Relaxed structures: KFeAgF6

Films of KFeAgF6 with (100) faces were cut to different thicknesses. Each has the bulk's composition, and bare surfaces. Indices refer to the conventional cell of the ordered crystal (C2). On the hexagonal axes of the simpler crystal in which K and Fe aren't told apart, (100) is of the type {11-20}. The in-plane lattice was held at the bulk's, and all atoms relaxed.

The (100) surface of KFeAgF6 (C2), 5.9 Å film, spin-polarized, relaxed in HSE06:
18
Lattice="9.52 0 0 0 5.5684 0 0 0 18.4991" pbc="T T F"
F 2.968 1.365 6.793
F 9.308 1.608 6.997
F 6.633 1.683 7.052
Ag 1.612 2.512 7.63
K 4.846 0 7.866
Fe 7.939 2.512 7.991
F 0.021 3.631 8.418
F 6.894 3.956 8.491
F 3.117 3.609 8.825
F 7.877 1.644 9.674
F 2.134 1.297 10.009
F 4.782 1.623 10.081
Fe 3.179 2.742 10.508
K 0.086 5.253 10.633
Ag 6.372 2.742 10.869
F 1.873 3.57 11.447
F 4.548 3.646 11.502
F 7.728 3.888 11.707

The (100) surface of KFeAgF6 (C2), 5.9 Å film, spin-polarized, relaxed in PBEsol:
18
Lattice="9.7133 0 0 0 5.2938 0 0 0 18.4991" pbc="T T F"
F 3.103 1.206 6.744
F 9.388 1.382 7.121
F 6.785 1.645 7.062
Ag 1.66 2.315 7.561
K 4.92 5.286 7.915
Fe 8.113 2.384 7.994
F 9.7 3.388 8.386
F 7.131 3.827 8.489
F 3.131 3.49 8.855
F 7.988 1.505 9.644
F 2.275 1.167 10.01
F 4.843 1.606 10.113
Fe 3.257 2.61 10.505
K 0.063 5.002 10.584
Ag 6.517 2.679 10.938
F 1.929 3.349 11.437
F 4.532 3.612 11.378
F 7.959 3.788 11.756

The (100) surface of KFeAgF6 (C2), 5.9 Å film, spin-polarized, relaxed in r2SCAN:
18
Lattice="9.5422 0 0 0 5.4168 0 0 0 18.4991" pbc="T T F"
F 2.905 1.053 6.733
F 9.223 1.388 7.193
F 6.554 1.804 7.224
Ag 1.606 2.287 7.566
K 4.853 5.401 7.989
Fe 7.968 2.501 8.113
F 0.097 3.534 8.347
F 3.167 3.41 8.676
F 7.064 4.028 8.665
F 2.293 1.082 9.834
F 7.938 1.7 9.823
F 4.868 1.577 10.152
Fe 3.197 2.609 10.386
K 0.082 5.126 10.51
Ag 6.377 2.824 10.933
F 1.783 3.306 11.275
F 4.452 3.723 11.306
F 7.676 4.058 11.766

The (100) surface of KFeAgF6 (C2), 8.8 Å film, spin-polarized, relaxed in HSE06:
27
Lattice="9.52 0 0 0 5.5684 0 0 0 21.4403" pbc="T T F"
F 3.032 1.564 6.813
F 9.359 1.84 6.849
F 6.672 1.607 7.039
Ag 1.65 2.623 7.736
K 4.768 5.511 7.79
Fe 7.957 2.519 7.928
F 6.859 3.914 8.463
F 9.499 3.617 8.58
F 3.139 3.564 9.024
F 7.827 1.563 9.593
F 1.927 1.386 9.928
F 4.702 1.504 10.023
Fe 3.121 2.574 10.72
Ag 6.326 2.574 10.72
K 0.067 5.358 10.72
F 4.702 3.644 11.417
F 1.927 3.762 11.513
F 7.827 3.585 11.847
F 3.139 1.584 12.416
F 9.499 1.532 12.86
F 6.859 1.234 12.978
Fe 7.957 2.629 13.512
K 4.768 5.206 13.65
Ag 1.65 2.525 13.704
F 6.672 3.542 14.401
F 9.359 3.308 14.591
F 3.032 3.584 14.627

The (100) surface of KFeAgF6 (C2), 8.8 Å film, spin-polarized, relaxed in PBEsol (doubtful: the cells may be in different spin or electronic states, so their differences needn't come from the stated change):
27
Lattice="9.7133 0 0 0 5.2938 0 0 0 21.4403" pbc="T T F"
F 3.095 1.4 6.828
F 9.533 1.695 6.872
F 6.843 1.587 6.954
Ag 1.672 2.496 7.69
K 4.884 5.23 7.811
Fe 8.138 2.392 7.907
F 9.677 3.467 8.511
F 7.044 3.741 8.537
F 3.167 3.402 8.975
F 8.097 1.331 9.45
F 2.001 1.343 10.049
F 4.568 1.39 10.115
Fe 3.222 2.447 10.72
Ag 6.544 2.447 10.72
K 0.019 5.094 10.72
F 4.568 3.504 11.326
F 2.001 3.552 11.391
F 8.097 3.564 11.991
F 3.167 1.493 12.466
F 7.044 1.154 12.903
F 9.677 1.428 12.929
Fe 8.138 2.502 13.533
K 4.884 4.959 13.629
Ag 1.672 2.398 13.75
F 6.843 3.307 14.486
F 9.533 3.2 14.568
F 3.095 3.495 14.612

The (100) surface of KFeAgF6 (C2), 8.8 Å film, spin-polarized, relaxed in r2SCAN:
27
Lattice="9.5422 0 0 0 5.4168 0 0 0 21.4403" pbc="T T F"
F 3.077 1.558 6.824
F 9.376 1.777 6.888
F 6.672 1.594 7.057
Ag 1.654 2.581 7.754
K 4.771 5.338 7.809
Fe 7.976 2.464 7.961
F 6.893 3.859 8.544
F 9.516 3.549 8.613
F 3.14 3.525 9.043
F 7.859 1.477 9.597
F 1.935 1.334 9.911
F 4.684 1.453 10.018
Fe 3.127 2.504 10.72
Ag 6.346 2.504 10.72
K 0.048 5.213 10.72
F 4.684 3.555 11.422
F 1.935 3.675 11.529
F 7.859 3.532 11.843
F 3.14 1.483 12.397
F 9.516 1.459 12.828
F 6.893 1.15 12.897
Fe 7.976 2.544 13.479
K 4.771 5.087 13.631
Ag 1.654 2.427 13.687
F 6.672 3.414 14.383
F 9.376 3.231 14.552
F 3.077 3.451 14.616

The (100) surface of KFeAgF6 (C2), 11.8 Å film, spin-polarized, relaxed in HSE06:
36
Lattice="9.52 0 0 0 5.5684 0 0 0 24.3815" pbc="T T F"
F 3.027 1.541 6.868
F 9.355 1.798 6.891
F 6.658 1.651 7.007
Ag 1.635 2.619 7.748
K 4.807 5.528 7.812
Fe 7.944 2.519 7.939
F 6.859 3.914 8.502
F 9.49 3.638 8.555
F 3.115 3.622 9.022
F 7.833 1.544 9.578
F 1.9 1.466 10.004
F 4.706 1.58 10.021
Fe 3.153 2.65 10.703
K 0.012 5.307 10.732
Ag 6.363 2.567 10.791
F 4.706 3.68 11.449
F 1.99 3.837 11.566
F 7.882 3.43 11.94
F 3.122 1.614 12.441
F 6.75 1.206 12.815
F 9.466 1.364 12.932
Ag 1.603 2.476 13.59
K 4.772 5.305 13.649
Fe 7.913 2.394 13.678
F 9.467 3.464 14.361
F 6.66 3.578 14.378
F 3.073 3.5 14.803
F 7.875 1.421 15.359
F 4.73 1.406 15.827
F 2.099 1.13 15.879
Fe 3.184 2.524 16.442
Ag 6.395 2.425 16.633
K 0.047 5.084 16.569
F 1.898 3.393 17.375
F 4.595 3.246 17.491
F 7.787 3.503 17.514

The (100) surface of KFeAgF6 (C2), 11.8 Å film, spin-polarized, relaxed in PBEsol (doubtful: the cells may be in different spin or electronic states, so their differences needn't come from the stated change):
36
Lattice="9.7133 0 0 0 5.2938 0 0 0 24.3815" pbc="T T F"
F 3.129 1.508 6.869
F 6.86 1.473 6.89
F 9.55 1.631 6.889
Ag 1.638 2.516 7.719
K 4.865 5.229 7.797
Fe 8.108 2.296 7.888
F 9.61 3.415 8.529
F 6.981 3.645 8.472
F 3.048 3.53 9.019
F 8.044 1.246 9.435
F 4.652 1.565 9.986
F 2.049 1.371 10.081
Fe 3.269 2.52 10.703
Ag 6.593 2.554 10.714
K 0.018 5.017 10.726
F 4.603 3.624 11.28
F 2.035 3.541 11.529
F 8.24 3.296 11.986
F 3.383 1.498 12.395
F 6.892 1.253 12.852
F 9.46 1.17 13.102
Ag 1.736 2.24 13.668
Fe 8.126 2.274 13.678
K 4.875 5.072 13.655
F 6.906 3.424 14.3
F 9.508 3.229 14.396
F 3.188 3.549 14.947
F 7.904 1.265 15.363
F 2.124 1.15 15.91
F 4.754 1.38 15.852
Fe 3.251 2.499 16.494
K 0.008 4.86 16.585
Ag 6.495 2.279 16.662
F 4.693 3.163 17.492
F 2.003 3.321 17.492
F 7.986 3.287 17.512

The (100) surface of KFeAgF6 (C2), 11.8 Å film, spin-polarized, relaxed in r2SCAN:
36
Lattice="9.5422 0 0 0 5.4168 0 0 0 24.3815" pbc="T T F"
F 3.076 1.538 6.907
F 9.38 1.722 6.94
F 6.67 1.614 7.014
Ag 1.634 2.574 7.789
K 4.814 5.354 7.846
Fe 7.961 2.442 7.972
F 9.491 3.559 8.6
F 6.877 3.826 8.583
F 3.098 3.603 9.056
F 7.85 1.43 9.579
F 1.885 1.449 10.038
F 4.685 1.546 10.016
Fe 3.162 2.613 10.723
Ag 6.388 2.503 10.785
K 9.538 5.157 10.76
F 4.717 3.634 11.43
F 2.027 3.8 11.619
F 7.939 3.337 11.94
F 3.168 1.569 12.441
F 6.799 1.106 12.762
F 9.489 1.272 12.951
Ag 1.617 2.403 13.597
K 4.767 5.166 13.621
Fe 7.933 2.294 13.659
F 6.656 3.457 14.344
F 9.456 3.36 14.366
F 3.079 3.476 14.803
F 7.869 1.303 15.325
F 2.106 1.08 15.799
F 4.72 1.347 15.781
Fe 3.19 2.464 16.409
K 0.043 4.969 16.535
Ag 6.406 2.332 16.592
F 4.609 3.185 17.441
F 1.899 3.292 17.367
F 7.847 3.368 17.474
